Computed properties of Ag3In2 (Fddd)

This crystal was derived from Au3In2 (P-3m1) by relaxing it anew from a structure of space group Fddd, then replacing Au by Ag.

How was it computed?
Structure relaxed by r2SCAN in the program VASP. Relaxed separately: PBEsol (VASP) and the machine-learned potential SevenNet-l3i5.

Computing times, on virtual CPUs of a shared Intel Xeon server
Method | k-points | One run
r2SCAN (VASP) | 8×8×8 | 4 min on 16 CPUs
PBEsol (VASP) | 8×8×8 | 2.4 min on 4 CPUs
MS2 (VASP) | 8×8×8 | 5 min on 8 CPUs
TASK (VASP) | 8×8×8 | 17 min on 6 CPUs
SevenNet-l3i5 | n/a | under 1 s on 1 CPU
One run is the wall time to compute the 10-atom cell from scratch, at fixed geometry with those k-points, plus any analysis of its bands, orbitals and charges, which differs between methods.

The cell's proportions changed by 39% as it relaxed. A machine-learned potential finds that this structure, once disturbed, distorts and gains at least 45 meV per atom. The density of states is a broadened average over interpolated bands, and can be 20% or more from the value at the Fermi level itself.

What does the calculation predict?
Property | r2SCAN | PBEsol | SevenNet-l3i5
Formation energy (eV/atom) | 0.024 | 0.018 | −0.002
Volume per atom (Å³) | 20.14 | 19.42 | 20.79
Density of states at E_F (states/eV per atom) | 0.29 | 0.29 | n/a

It has no band gap in r2SCAN.

What is known of its stability?
At 0 K, SevenNet-l3i5 finds a vibration that is very soft or unstable. In r2SCAN it is unstable against its elements.

Where are the atoms?
The crystal is orthorhombic (Fddd). Its primitive cell in POSCAR format:
Ag3In2
1.0
3.1464 0 0
-1.5732 -4.9285 0
-1.5732 0 -12.9857
In Ag
4 6
Direct
0.0535 0.5 0.107
0.6965 0 0.393
0.4465 0.5 0.893
0.3035 0 0.607
0.25 0.5 0.5
0.5 0 0
0.8481 0.5 0.6963
0.9019 0 0.8037
0.6519 0.5 0.3037
0.0981 0 0.1963